Relaxed structures: Ta2CN

A uniaxial stress strained Ta2CN along [0001]. Positive strain is tensile. The atoms and the rest of the lattice relaxed, so that the only stress is the imposed one.

Ta2CN (P-6m2), relaxed in PBE (VASP):
{"group": "P-6m2", "cell": {"a": 3.004, "c": 5.763}, "sites": [["C", "1e", "2/3", "1/3", 0], ["N", "1f", "2/3", "1/3", 0.5], ["Ta", "2g", 0, 0, 0.2467]]}

Ta2CN (P-6m2), -1.2% uniaxial strain along [0001], relaxed in PBE (VASP):
{"group": "P-6m2", "cell": {"a": 3.01, "c": 5.693}, "sites": [["C", "1e", "2/3", "1/3", 0], ["N", "1f", "2/3", "1/3", 0.5], ["Ta", "2g", 0, 0, 0.2469]]}

Ta2CN (P-6m2), +1.2% uniaxial strain along [0001], relaxed in PBE (VASP):
{"group": "P-6m2", "cell": {"a": 2.998, "c": 5.832}, "sites": [["C", "1e", "2/3", "1/3", 0], ["N", "1f", "2/3", "1/3", 0.5], ["Ta", "2g", 0, 0, 0.2466]]}

Ta2CN (P-6m2), +2.4% uniaxial strain along [0001], relaxed in PBE (VASP):
{"group": "P-6m2", "cell": {"a": 2.993, "c": 5.901}, "sites": [["C", "1e", "2/3", "1/3", 0], ["N", "1f", "2/3", "1/3", 0.5], ["Ta", "2g", 0, 0, 0.2464]]}

Ta2CN (P-6m2), +2.4% uniaxial strain along [0001], other dimensions held, relaxed in PBE (VASP):
{"group": "P-6m2", "cell": {"a": 3.004, "c": 5.901}, "sites": [["C", "1e", "2/3", "1/3", 0], ["N", "1f", "2/3", "1/3", 0.5], ["Ta", "2g", 0, 0, 0.2463]]}
